Relaxed structures: Zn2Si2PAs3

In Zn2Si2PAs3, a fraction x of the Si atoms was replaced by Ge. Every composition used one cell of 8 atoms with 2 of these sites, and the atoms and the lattice relaxed.

Zn2Si2PAs3 (C2), relaxed in WC (SIESTA):
{"group": "C2", "cell": {"a": 12.158, "b": 5.585, "c": 5.561, "beta": 116.8}, "sites": [["As", "2a", 0, 0.2712, 0], ["As", "4c", 0.2499, 0.7608, 0.259], ["P", "2b", 0, 0.7411, 0.5], ["Si", "4c", 0.1232, 0.5148, 0.3787], ["Zn", "4c", 0.1205, 0.9993, 0.8603]]}

Zn2SiGePAs3 (P1), relaxed in PBEsol (our DFT code):
8
Lattice="-2.7903 -6.1149 0.0129 2.7822 -6.1112 0.0141 0.0027 2.5031 4.9542" pbc="T T T"
Zn -0.007 -10.397 0.715
As -1.3 -2.451 1.268
Ge 0.074 -6.679 1.893
P 1.378 -4.821 2.508
Si 0.081 -3.052 3.089
As -1.375 -7.327 3.737
Zn 0.002 0.683 4.267
As -1.313 -3.598 4.925

Zn2SiGePAs3 (P1), relaxed in WC (SIESTA):
8
Lattice="-2.818 -6.1621 0.0116 2.8087 -6.1578 0.0127 0.0029 2.5236 4.9974" pbc="T T T"
Zn -0.012 -10.478 0.724
As -1.308 -2.475 1.278
Ge 0.076 -6.73 1.908
P 1.388 -4.854 2.53
Si 0.083 -3.075 3.114
As -1.392 -7.384 3.769
Zn 0 0.694 4.299
As -1.325 -3.623 4.962
